Relaxed structures: SnSiGe2

In SnSiGe2, every Sn atom was replaced by Zr or Pb. Each began in the structure of SnSiGe2, and the atoms and the lattice relaxed within its symmetry.

SnSiGe2 (P3m1), relaxed in PBEsol (GPAW):
{"group": "P3m1", "cell": {"a": 4.101, "c": 13.617}, "sites": [["Ge", "1a", 0, 0, 0.5448], ["Ge", "1c", "2/3", "1/3", 0.276], ["Ge", "1c", "2/3", "1/3", 0.776], ["Ge", "1c", "2/3", "1/3", 0.9572], ["Si", "1a", 0, 0, 0.2223], ["Si", "1a", 0, 0, 0.7218], ["Sn", "1a", 0, 0, 0.0313], ["Sn", "1c", "2/3", "1/3", 0.4706]]}

ZrSiGe2 (P3m1), unstable to distortion according to a learned potential, relaxed in PBEsol (GPAW):
{"group": "P3m1", "cell": {"a": 3.57, "c": 14.6}, "sites": [["Ge", "1a", 0, 0, 0.5492], ["Ge", "1c", "2/3", "1/3", 0.2104], ["Ge", "1c", "2/3", "1/3", 0.7856], ["Ge", "1c", "2/3", "1/3", 0.9515], ["Si", "1a", 0, 0, 0.2925], ["Si", "1a", 0, 0, 0.7112], ["Zr", "1a", 0, 0, 0.0864], ["Zr", "1c", "2/3", "1/3", 0.4132]]}

PbSiGe2 (P3m1), relaxed in PBEsol (GPAW):
{"group": "P3m1", "cell": {"a": 4.146, "c": 13.927}, "sites": [["Ge", "1a", 0, 0, 0.5503], ["Ge", "1c", "2/3", "1/3", 0.2743], ["Ge", "1c", "2/3", "1/3", 0.7748], ["Ge", "1c", "2/3", "1/3", 0.952], ["Pb", "1a", 0, 0, 0.0317], ["Pb", "1c", "2/3", "1/3", 0.4704], ["Si", "1a", 0, 0, 0.2237], ["Si", "1a", 0, 0, 0.723]]}

PbSiGe2 (P3m1), held on the lattice of SnSiGe2, relaxed in PBEsol (GPAW):
{"group": "P3m1", "cell": {"a": 4.11, "c": 13.577}, "sites": [["Ge", "1a", 0, 0, 0.5494], ["Ge", "1c", "2/3", "1/3", 0.2733], ["Ge", "1c", "2/3", "1/3", 0.774], ["Ge", "1c", "2/3", "1/3", 0.9528], ["Pb", "1a", 0, 0, 0.0319], ["Pb", "1c", "2/3", "1/3", 0.47], ["Si", "1a", 0, 0, 0.2248], ["Si", "1a", 0, 0, 0.7238]]}
